Trigonal Sc3MnN from first principles

Sc3MnN was built from Sc3ZnN (R-3c) by replacing Zn by Mn.

Method
PBEsol: plane-wave DFT (VASP), gave the structure
HSE06: hybrid DFT (VASP), at the PBEsol geometry
r2SCAN: meta-GGA DFT (Quantum ESPRESSO), at the PBEsol geometry
MVS: meta-GGA DFT (VASP), at the PBEsol geometry

Computing times, on virtual CPUs of a shared Intel Xeon server
Method | k-points | One run
PBEsol (VASP) | 6×6×6 | not given
r2SCAN (Quantum ESPRESSO) | 6×6×6 | 17 min on 16 CPUs
MVS (VASP) | 6×6×6 | not given
HSE06 (VASP) | 6×6×6 | not given
PBEsol+DMFT (w2dynamics) | 8×8×8 | not given
One run is the wall time to compute the 10-atom cell from scratch, at fixed geometry with those k-points, plus any analysis of its bands, orbitals and charges, which differs between methods. HSE06 (VASP) takes its exact exchange from every second k-point along each axis. DMFT's k-points and times are for primitive cells, which can have fewer atoms, and one run covers its bands and all the iterations of its loop.

The formation energy's elemental references include antiferromagnetic fcc Mn. HSE06 tends to make a metal's bands too wide and its moments too large, so a GGA is often nearer to measurement. MVS is the meta-GGA “made very simple”, a forerunner of SCAN. The density of states is a broadened average over interpolated bands, and can be 20% or more from the value at the Fermi level itself. Bulk Sc3MnN was computed with parallel spins. At its relaxed geometry under PBEsol, one antiparallel start ends about 95 meV per magnetic atom higher, and no other order was tried.

Structure
data_Sc3MnN
_symmetry_space_group_name_H-M 'R-3c'
_symmetry_Int_Tables_number 167
_cell_length_a 6.131
_cell_length_b 6.131
_cell_length_c 15.077
_cell_angle_alpha 90
_cell_angle_beta 90
_cell_angle_gamma 120
loop_
_atom_site_label
_atom_site_fract_x
_atom_site_fract_y
_atom_site_fract_z
N1 0 0 0
Sc1 0 0.4446 0.25
Mn1 0 0 0.25

Properties
Property | PBEsol | HSE06 | r2SCAN | MVS
Formation energy (eV/atom) | −0.708 | n/a | n/a | n/a
Spin moment per atom (μB) | 0.56 | 0.94 | 0.90 | 0.92
Volume per atom (Å³) | 16.36 | n/a | n/a | n/a
Density of states within 0.4 eV of E_F (states/eV per atom) | 1.13 | 0.43 | 0.70 | 0.65

It has no band gap in PBEsol, and the states at the Fermi level are mainly Sc d and Mn d. It has none in HSE06 either. Dynamical mean-field theory (PBEsol+DMFT in w2dynamics; U = 6.8 eV and J = 0.76 eV on Mn d; a static U of 6 eV on N p) describes the paramagnet at 600 K. Such results depend on U and J, and some true Mott insulators stay metals. The paramagnet is a bad metal, in which d electrons of Mn scatter too strongly to form quasiparticles, so it has no mass enhancement. It has unscreened d moments of up to 3.1 μB.